Relaxed structures: In5PAs4

Biaxial strain was applied to In5PAs4 in the (001) plane. Positive strain is tensile. The atoms and the rest of the lattice relaxed, so that the only stress is the imposed one.

In5PAs4 (I-4), relaxed in PBEsol:
{"group": "I-4", "cell": {"a": 9.556, "c": 6.046}, "sites": [["As", "8g", 0.1001, 0.7982, 0.7502], ["In", "2b", 0, 0, 0.5], ["In", "8g", 0.0979, 0.304, 0.0072], ["P", "2c", 0, 0.5, 0.25]]}

In5PAs4 (I-4), -2% biaxial strain in the (001) plane, relaxed in PBEsol:
{"group": "I-4", "cell": {"a": 9.365, "c": 6.179}, "sites": [["As", "8g", 0.0999, 0.798, 0.7501], ["In", "2b", 0, 0, 0.5], ["In", "8g", 0.0979, 0.3039, 0.0074], ["P", "2c", 0, 0.5, 0.25]]}

In5PAs4 (I-4), -1% biaxial strain in the (001) plane, relaxed in PBEsol:
{"group": "I-4", "cell": {"a": 9.461, "c": 6.113}, "sites": [["As", "8g", 0.1, 0.7981, 0.7501], ["In", "2b", 0, 0, 0.5], ["In", "8g", 0.0979, 0.304, 0.0073], ["P", "2c", 0, 0.5, 0.25]]}

In5PAs4 (I-4), +1% biaxial strain in the (001) plane, relaxed in PBEsol:
{"group": "I-4", "cell": {"a": 9.652, "c": 5.975}, "sites": [["As", "8g", 0.1002, 0.7984, 0.7503], ["In", "2b", 0, 0, 0.5], ["In", "8g", 0.0979, 0.304, 0.0072], ["P", "2c", 0, 0.5, 0.25]]}

In5PAs4 (I-4), +2% biaxial strain in the (001) plane, relaxed in PBEsol:
{"group": "I-4", "cell": {"a": 9.748, "c": 5.906}, "sites": [["As", "8g", 0.1003, 0.7985, 0.7503], ["In", "2b", 0, 0, 0.5], ["In", "8g", 0.0979, 0.3041, 0.0071], ["P", "2c", 0, 0.5, 0.25]]}

In5PAs4 (I-4), +2% biaxial strain in the (001) plane, other dimensions held, relaxed in PBEsol:
{"group": "I-4", "cell": {"a": 9.748, "c": 6.046}, "sites": [["As", "8g", 0.1002, 0.7984, 0.7502], ["In", "2b", 0, 0, 0.5], ["In", "8g", 0.0979, 0.3041, 0.007], ["P", "2c", 0, 0.5, 0.25]]}
